Relaxed structures: NiCu3

One point defect at a time was put into NiCu3: Ni vacancy; Ni-on-Cu antisite (next to 12 Cu); O interstitial. The perfect cell has 32 atoms. Its lattice was held, and the atoms relaxed.

NiCu3 (P4/mmm), relaxed in r2SCAN:
{"group": "P4/mmm", "cell": {"a": 2.509, "c": 7.074}, "sites": [["Cu", "1b", 0, 0, 0.5], ["Cu", "2h", 0.5, 0.5, 0.2453], ["Ni", "1a", 0, 0, 0]]}

NiCu3 (P4/mmm), relaxed in r2SCAN+rVV10:
{"group": "P4/mmm", "cell": {"a": 2.498, "c": 7.049}, "sites": [["Cu", "1b", 0, 0, 0.5], ["Cu", "2h", 0.5, 0.5, 0.2454], ["Ni", "1a", 0, 0, 0]]}

A neutral Ni vacancy in NiCu3 (P4/mmm), 32-atom cell, spin-polarized, relaxed in r2SCAN:
{"group": "I4/mmm", "cell": {"a": 7.097, "c": 14.149}, "sites": [["Cu", "4d", 0, 0.5, 0.25], ["Cu", "4e", 0, 0, 0.2489], ["Cu", "8f", 0.25, 0.25, 0.25], ["Cu", "16n", 0, 0.2472, 0.1204], ["Cu", "16n", 0, 0.2509, 0.3769], ["Ni", "2b", 0, 0, 0.5], ["Ni", "4c", 0, 0.5, 0], ["Ni", "8h", 0.2485, 0.2485, 0.5]]}

A neutral Ni vacancy in NiCu3 (P4/mmm), 32-atom cell, spin-polarized, relaxed in PBEsol:
{"group": "I4/mmm", "cell": {"a": 7.075, "c": 14.102}, "sites": [["Cu", "4d", 0, 0.5, 0.25], ["Cu", "4e", 0, 0, 0.2489], ["Cu", "8f", 0.25, 0.25, 0.25], ["Cu", "16n", 0, 0.2471, 0.1204], ["Cu", "16n", 0, 0.2507, 0.377], ["Ni", "2b", 0, 0, 0.5], ["Ni", "4c", 0, 0.5, 0], ["Ni", "8h", 0.249, 0.249, 0.5]]}

A neutral Ni vacancy in NiCu3 (P4/mmm), 32-atom cell, spin-polarized, relaxed in r2SCAN+rVV10:
{"group": "I4/mmm", "cell": {"a": 7.066, "c": 14.098}, "sites": [["Cu", "4d", 0, 0.5, 0.25], ["Cu", "4e", 0, 0, 0.249], ["Cu", "8f", 0.25, 0.25, 0.25], ["Cu", "16n", 0, 0.247, 0.1204], ["Cu", "16n", 0, 0.251, 0.3768], ["Ni", "2b", 0, 0, 0.5], ["Ni", "4c", 0, 0.5, 0], ["Ni", "8h", 0.2488, 0.2488, 0.5]]}

A neutral Ni-on-Cu antisite (next to 12 Cu) in NiCu3 (P4/mmm), 32-atom cell, relaxed in r2SCAN:
{"group": "I4/mmm", "cell": {"a": 7.097, "c": 14.149}, "sites": [["Cu", "2b", 0, 0, 0.5], ["Cu", "4c", 0, 0.5, 0], ["Cu", "8h", 0.2487, 0.2487, 0], ["Cu", "16n", 0, 0.2491, 0.127], ["Cu", "16n", 0, 0.2501, 0.3729], ["Ni", "2a", 0, 0, 0], ["Ni", "4d", 0, 0.5, 0.25], ["Ni", "4e", 0, 0, 0.2504], ["Ni", "8f", 0.25, 0.25, 0.25]]}

A neutral Ni-on-Cu antisite (next to 12 Cu) in NiCu3 (P4/mmm), 32-atom cell, relaxed in PBEsol:
{"group": "I4/mmm", "cell": {"a": 7.075, "c": 14.102}, "sites": [["Cu", "2b", 0, 0, 0.5], ["Cu", "4c", 0, 0.5, 0], ["Cu", "8h", 0.2488, 0.2488, 0], ["Cu", "16n", 0, 0.2491, 0.1269], ["Cu", "16n", 0, 0.2501, 0.373], ["Ni", "2a", 0, 0, 0], ["Ni", "4d", 0, 0.5, 0.25], ["Ni", "4e", 0, 0, 0.2503], ["Ni", "8f", 0.25, 0.25, 0.25]]}

A neutral Ni-on-Cu antisite (next to 12 Cu) in NiCu3 (P4/mmm), 32-atom cell, relaxed in r2SCAN+rVV10:
{"group": "I4/mmm", "cell": {"a": 7.066, "c": 14.098}, "sites": [["Cu", "2b", 0, 0, 0.5], ["Cu", "4c", 0, 0.5, 0], ["Cu", "8h", 0.2488, 0.2488, 0], ["Cu", "16n", 0, 0.2491, 0.1269], ["Cu", "16n", 0, 0.2501, 0.373], ["Ni", "2a", 0, 0, 0], ["Ni", "4d", 0, 0.5, 0.25], ["Ni", "4e", 0, 0, 0.2503], ["Ni", "8f", 0.25, 0.25, 0.25]]}

A neutral O interstitial in NiCu3 (P4/mmm), 32-atom cell, relaxed in r2SCAN:
{"group": "I4/mmm", "cell": {"a": 7.097, "c": 14.149}, "sites": [["Cu", "4e", 0, 0, 0.1378], ["Cu", "4e", 0, 0, 0.371], ["Cu", "8g", 0, 0.5, 0.1292], ["Cu", "8i", 0, 0.2745, 0], ["Cu", "8j", 0, 0.2443, 0.5], ["Cu", "16m", 0.2485, 0.2485, 0.3715], ["Ni", "16n", 0, 0.2522, 0.2511], ["O", "2a", 0, 0, 0]]}

A neutral O interstitial in NiCu3 (P4/mmm), 32-atom cell, relaxed in PBEsol:
{"group": "I4/mmm", "cell": {"a": 7.075, "c": 14.102}, "sites": [["Cu", "4e", 0, 0, 0.1376], ["Cu", "4e", 0, 0, 0.3713], ["Cu", "8g", 0, 0.5, 0.1292], ["Cu", "8i", 0, 0.2741, 0], ["Cu", "8j", 0, 0.2444, 0.5], ["Cu", "16m", 0.2488, 0.2488, 0.3718], ["Ni", "16n", 0, 0.2521, 0.2512], ["O", "2a", 0, 0, 0]]}

A neutral O interstitial in NiCu3 (P4/mmm), 32-atom cell, relaxed in r2SCAN+rVV10:
{"group": "I4/mmm", "cell": {"a": 7.066, "c": 14.098}, "sites": [["Cu", "4e", 0, 0, 0.1377], ["Cu", "4e", 0, 0, 0.3711], ["Cu", "8g", 0, 0.5, 0.1292], ["Cu", "8i", 0, 0.2745, 0], ["Cu", "8j", 0, 0.2443, 0.5], ["Cu", "16m", 0.2487, 0.2487, 0.3717], ["Ni", "16n", 0, 0.2522, 0.2511], ["O", "2a", 0, 0, 0]]}
